Relaxed structures: Zn2STe

One point defect at a time was put into Zn2STe: Zn vacancy (site 5 of 6); H interstitial. The perfect cell has 36 atoms. Its lattice was held, and the atoms relaxed.

Zn2STe (Cm), relaxed in PBEsol:
{"group": "Cm", "cell": {"a": 6.998, "b": 4.04, "c": 20.014, "beta": 96.69}, "sites": [["S", "2a", 0.1511, 0.5, 0.953], ["S", "2a", 0.2625, 0.5, 0.2871], ["S", "2a", 0.2679, 0, 0.8035], ["Te", "2a", 0.0391, 0, 0.1178], ["Te", "2a", 0.0446, 0.5, 0.6342], ["Te", "2a", 0.1505, 0, 0.4515], ["Zn", "2a", 0.0012, 0.5, 0.5036], ["Zn", "2a", 0.1066, 0, 0.3196], ["Zn", "2a", 0.112, 0.5, 0.8359], ["Zn", "2a", 0.2234, 0.5, 0.1708], ["Zn", "2a", 0.2289, 0, 0.6872], ["Zn", "2a", 0.4954, 0.5, 0.9857]]}

A neutral Zn vacancy (site 5 of 6) in Zn2STe (Cm), 36-atom cell, spin-polarized, relaxed in PBEsol:
35
Lattice="-6.0607 -3.4991 0 6.0607 -3.4991 0 2.0202 1.1664 19.8778" pbc="T T T"
Zn 0.001 -6.916 0.472
Zn -1.949 -3.54 0.472
Zn 1.951 -3.539 0.473
S -2.019 -1.166 0.919
S 2.021 -1.166 0.919
S 0.001 -4.665 1.029
Zn -2.019 -1.165 3.292
Zn 2.022 -1.166 3.292
S -3.895 -2.416 3.875
S 3.898 -2.415 3.874
S 0.001 -2.165 3.875
Zn -3.996 -2.36 6.069
Zn 3.994 -2.36 6.068
Zn -0.001 -2.28 6.069
Te -0.001 -4.666 7.173
Te -2.021 -1.167 7.299
Te 2.019 -1.167 7.299
Zn 0 -4.665 9.75
Zn -2.02 -1.166 9.867
Zn 2.02 -1.166 9.867
Te 1.999 -5.819 10.898
Te 0 -2.358 10.898
Te 4.062 -2.32 10.898
Zn 2.014 -5.828 13.535
Zn 0.001 -2.34 13.535
Zn 4.045 -2.33 13.534
S -2.025 -3.497 14.148
S 0 -0.005 14.148
S 2.024 -3.497 14.152
Zn -2.023 -3.499 16.464
Zn 2.021 -3.499 16.47
Zn -0.001 -0.003 16.464
Te -4.043 -2.334 17.574
Te -0.002 -2.335 17.574
Te 4.042 -2.332 17.574

A neutral H interstitial in Zn2STe (Cm), 36-atom cell, relaxed in PBEsol:
37
Lattice="-6.0607 -3.4991 0 6.0607 -3.4991 0 2.0202 1.1664 19.8778" pbc="T T T"
Zn -2.073 -3.519 0.244
Zn -0.044 -0.035 0.244
Zn 2.004 -3.508 0.614
S -0.161 -4.758 0.771
S -1.956 -1.251 0.844
S 1.979 -1.069 0.844
H 1.979 -3.523 2.317
Zn 0.562 -4.341 2.944
Zn 4.019 -4.597 3.182
Zn 2.068 -1.219 3.182
S 4.063 -2.32 3.814
S -3.947 -2.393 3.875
S -0.006 -2.222 3.875
Zn 4 -2.356 6.05
Zn -4.05 -2.348 6.136
Zn -0.018 -2.334 6.136
Te -0.033 -4.685 7.2
Te 4.025 -4.659 7.241
Te 2.018 -1.183 7.241
Zn -0.006 -4.669 9.779
Zn -2.03 -1.173 9.817
Zn 2.009 -1.172 9.817
Te 2.004 -5.834 10.864
Te -0.01 -2.346 10.864
Te 4.038 -2.334 10.851
Zn 2.001 -5.839 13.503
Zn -0.015 -2.346 13.503
Zn 4.023 -2.343 13.477
S -2.039 -3.52 14.105
S 2.014 -3.503 14.118
S 6.033 -3.505 14.105
Zn -2.039 -3.571 16.422
Zn 2.048 -3.483 16.441
Zn 5.989 -3.48 16.422
Te -4.061 -2.352 17.447
Te -0.027 -2.341 17.447
Te 4.023 -2.343 17.627
